Trigonal In2Ga2P3Bi from first principles

This crystal was modelled from In2Ga2P3Sb (R3m; itself made from InP by substitution) by replacing Sb by Bi.

How was it computed?
The geometry is from r2SCAN (500 eV cutoff) under symmetry constraints. Values from PBEsol follow a separate relaxation.

Computing times, on virtual CPUs of a shared AMD EPYC server
Method | k-points | One run
r2SCAN | 10×10×10 | 3.6 min on 1 CPU
PBEsol | 10×10×10 | 1.7 min on 1 CPU
HSE06 | 10×10×10 | 2.1 min on 16 CPUs
HSE12s | 6×6×6 | 68 s on 6 CPUs
One run is the wall time to compute the 8-atom cell from scratch, at fixed geometry with those k-points, plus any analysis of its bands, orbitals and charges, which differs between methods.

The formation energy's elemental references include orthorhombic P. For the thermal conductivity, force constants were fitted to randomly displaced supercells, with k-meshes of their own, for the phonons' Boltzmann equation with three-phonon, four-phonon and isotope scattering. The crystal is perfect, ordered and at its 0 K volume, and conduction and scattering by electrons are left out. With r2SCAN or PBEsol, half of about 90 measured crystals came within a fifth and nine in ten within a factor of 2, not counting the softest and most anharmonic, for which no value is given. Where a gap was too narrow for Born charges, long-range dipole forces are left out, which in tests changed a value by up to about 10%. A random alloy can conduct several times less than an ordered one, and tens of times less if its masses differ widely.

Where are the atoms?
The crystal is trigonal (R3m). Its primitive cell in POSCAR format:
In2Ga2P3Bi
1.0
-4.1719 0 0
2.086 -3.613 0
2.086 1.2043 13.6893
P Ga In Bi
3 2 2 1
Direct
0.3752 0.1876 0.5628
0.8755 0.4378 0.3133
0.375 0.6875 0.0625
0.0089 0.0044 0.0133
0.4895 0.2447 0.7342
0.0001 0.5 0.5001
0.5003 0.7501 0.2504
0.8756 0.9378 0.8134

What does the calculation predict?
Property | Method and value
Formation energy (eV/atom) | r2SCAN gives −0.253, PBEsol gives −0.129
Volume per atom (Å³) | r2SCAN gives 25.79, PBEsol gives 25.50
Mean lattice thermal conductivity at 300 K (W/(m K)) | r2SCAN gives 12.8, PBEsol gives 8.5
Bulk modulus (GPa) | PBEsol gives 61

It has no band gap in r2SCAN. It has none in HSE06 either. The tight-binding model GFN1-xTB has no result, as it failed a test of convergence.

What is known of its stability?
At 0 K, r2SCAN finds no imaginary vibration at the zone centre.